Monoclinic In2PbCl2Br2 from first principles

The starting structure is a calculated one from the Alexandria database (agm004541191).

Our DFT code relaxed the cell in rVV10, with our DFT code's soft PAW datasets, plane waves to 420 eV, Gaussian smearing of 0.02 eV. That geometry also served for the hybrid HSE06 (our DFT code). A copy was also relaxed with r2SCAN+rVV10 (our DFT code).

Computing times, on virtual CPUs of a shared AMD EPYC server
Method | k-points | One run
rVV10 (our DFT code) | 6×4×6 | 49 s on 1 CPU
r2SCAN+rVV10 (our DFT code) | 6×4×6 | 37 s on 1 CPU
SCAN+rVV10 (VASP) | 6×4×6 | not given
M08-HX (VASP) | 4×2×4 | not given
HSE06 (our DFT code) | 4×2×4 | 54 s on 1 CPU
One run is the wall time to compute the 7-atom cell from scratch, at fixed geometry with those k-points, plus any analysis of its bands, orbitals and charges, which differs between methods.

Spin-orbit coupling is left out of the properties listed below, though the crystal holds Pb. The formation energy's elemental references include the Br2 molecule. The geometry comes from the rVV10 functional, which tends to make lattice constants too large, by up to about 3%.

data_In2PbCl2Br2
_symmetry_space_group_name_H-M 'C2/m'
_symmetry_Int_Tables_number 12
_cell_length_a 15.946
_cell_length_b 4.309
_cell_length_c 7.421
_cell_angle_alpha 90
_cell_angle_beta 113.24
_cell_angle_gamma 90
loop_
_atom_site_label
_atom_site_fract_x
_atom_site_fract_y
_atom_site_fract_z
Cl1 0.4889 0 0.2557
Br1 0.2058 0 0.2202
In1 0.1419 0 0.6075
Pb1 0 0 0

Method | Band gap (eV) | Formation energy (eV/atom) | Volume per atom (Å³) | Bulk modulus (GPa)
rVV10 | 1.72 | −1.086 | 33.47 | 21
HSE06 | 2.47 | n/a | n/a | n/a
r2SCAN+rVV10 | 1.91 | −1.075 | 32.79 | 18

In rVV10 the gap is indirect; the valence edge is mainly Br p and In s; the conduction edge is mainly In p and Pb p. M08-HX typically makes a semiconductor's gap 2.1 eV too wide. The hybrid M08-HX in the program VASP disagrees on the band gap, giving 4.18 eV. Local-orbital LDA in the program SIESTA disagrees on the volume per atom, giving 29.89 Å³.

At 0 K, rVV10 finds no imaginary vibration at the zone centre.